Magnetic moments of Mg2NiSi2O7 (P-421m)

The starting structure is that of Ca2CoSi2O7 (P-421m), with Co replaced by Ni, and Ca replaced by Mg.

Method
VASP relaxed the atoms and the lattice in PBE+U, with PBE PAW potentials (O, Mg, Si, Ni_pv), a 520 eV cutoff, Gaussian smearing of 0.05 eV, U = 6.2 eV on Ni d and 3×3×5 k-points along the computed cell's own vectors. r2SCAN was run once at that geometry, with no U, from the same starting spins. The spins are collinear and spin–orbit coupling is left out, so no moment has an orbital part. An atom's moment is the part within a sphere round it, so the atoms' moments needn't add up to the cell's. In a test, such moments on V to Ni lay typically 0.2 to 0.4 μB from measured ordered moments. In a test, a search of spin orders like the one below ended with antiparallel spins for three in four known antiferromagnets, and with parallel ones for seven in eight ferromagnets.

Computing times, on virtual CPUs of a shared Intel Xeon server
Method | k-points | Work | Runs | Total CPU time
PBE+U (VASP) | 3×3×5 | 1 cell of 24 atoms, relaxed | 5 | 29 min
r2SCAN (VASP) | 3×3×5 | 1 cell of 24 atoms, fixed geometry | 1 | 26 min
A total includes any relaxation, mostly from another method's geometry, and further runs for band edges, spin states, other properties or references, whose cells and meshes can differ.

A machine-learned potential finds that the relaxed structure, once disturbed, distorts and gains about 87 meV per atom or more. The PBE+U formation energy is against the pure elements, each relaxed by the same method but with no U on Ni. It includes the fitted corrections of Wang et al. (2021) that the Materials Project uses: −0.687 eV for each O and −2.541 eV for each Ni. In a test on known compounds, such values lay typically 0.05 eV per atom from measured enthalpies, and over 0.18 in one case of ten. It doesn't show whether the crystal is stable against other compounds.

Structure
The crystal is tetragonal (P-421m). Its 24-atom cell in JSON:
{"lattice_angstrom": [[7.5429, 0.0, 0.0], [0.0, 7.5429, 0.0], [0.0, 0.0, 5.0247]], "species": ["O", "O", "O", "O", "O", "O", "O", "O", "O", "O", "O", "O", "O", "O", "Mg", "Mg", "Mg", "Mg", "Si", "Si", "Si", "Si", "Ni", "Ni"], "fractional": [[0.0, 0.5, 0.7753], [0.5, 0.0, 0.2247], [0.1616, 0.3384, 0.2055], [0.3384, 0.8384, 0.7945], [0.8384, 0.6616, 0.2055], [0.6616, 0.1616, 0.7945], [0.0843, 0.173, 0.7298], [0.173, 0.9157, 0.2702], [0.9157, 0.827, 0.7298], [0.827, 0.0843, 0.2702], [0.5843, 0.327, 0.2702], [0.673, 0.5843, 0.7298], [0.4157, 0.673, 0.2702], [0.327, 0.4157, 0.7298], [0.3027, 0.1973, 0.4559], [0.1973, 0.6973, 0.5441], [0.6973, 0.8027, 0.4559], [0.8027, 0.3027, 0.5441], [0.1482, 0.3518, 0.8897], [0.3518, 0.8518, 0.1103], [0.8518, 0.6482, 0.8897], [0.6482, 0.1482, 0.1103], [0.0, 0.0, 0.0], [0.5, 0.5, 0.0]]}

Spin moments in μB, in the same order of atoms:
PBE+U: 0.00 0.00 0.00 0.00 0.00 0.00 0.03 0.03 0.03 0.03 −0.03 −0.03 −0.03 −0.03 0.00 0.00 0.00 0.00 0.00 0.00 0.00 0.00 1.80 −1.80
r2SCAN: 0.00 0.00 0.00 0.00 0.00 0.00 0.05 0.05 0.05 0.05 −0.05 −0.05 −0.05 −0.05 0.00 0.00 0.00 0.00 0.00 0.00 0.00 0.00 1.67 −1.67

Results
Property | Method and value
Net spin moment of the 24-atom cell | PBE+U gives 0.00 μB, r2SCAN gives 0.00 μB
Formation energy | PBE+U gives −2.700 eV/atom
Volume | PBE+U gives 11.91 Å³ per atom

In PBE+U the state given has antiparallel spins that cancel, and a gap at the computed k-points. Its spins started with sizes of 3 μB on Ni. The crystal was first relaxed from a start with parallel spins, and one other pattern of signs was then tried at that geometry. That lay 4 meV per atom of Ni below the first state, so it was relaxed in its turn and is the one given. The first had parallel spins, with a net moment of 4.00 μB for this cell. So small a difference leaves the true order open. The relaxation kept the symmetry of the atoms and their starting spins. Any distortions of under 0.02 Å were then averaged out.